Relaxed structures: In2AlP2Sb

In In2AlP2Sb, every Sb atom was replaced by As or Bi. Each began in the structure of In2AlP2Sb, and the atoms and the lattice relaxed within its symmetry.

In2AlP2Sb (P3m1), relaxed in PBE (VASP):
{"group": "P3m1", "cell": {"a": 4.25, "c": 10.521}, "sites": [["Al", "1b", "1/3", "2/3", 0.332], ["In", "1a", 0, 0, 0.0256], ["In", "1c", "2/3", "1/3", 0.6379], ["P", "1b", "1/3", "2/3", 0.1061], ["P", "1c", "2/3", "1/3", 0.393], ["Sb", "1a", 0, 0, 0.7554]]}

In2AlP2As (P3m1), relaxed in PBE (VASP):
{"group": "P3m1", "cell": {"a": 4.153, "c": 10.213}, "sites": [["Al", "1b", "1/3", "2/3", 0.3328], ["As", "1a", 0, 0, 0.7527], ["In", "1a", 0, 0, 0.0127], ["In", "1c", "2/3", "1/3", 0.6525], ["P", "1b", "1/3", "2/3", 0.1003], ["P", "1c", "2/3", "1/3", 0.3992]]}

In2AlP2As (P3m1), held on the lattice of In2AlP2Sb, relaxed in PBE (VASP):
{"group": "P3m1", "cell": {"a": 4.25, "c": 10.52}, "sites": [["Al", "1b", "1/3", "2/3", 0.3313], ["As", "1a", 0, 0, 0.7523], ["In", "1a", 0, 0, 0.0128], ["In", "1c", "2/3", "1/3", 0.6531], ["P", "1b", "1/3", "2/3", 0.1004], ["P", "1c", "2/3", "1/3", 0.4002]]}
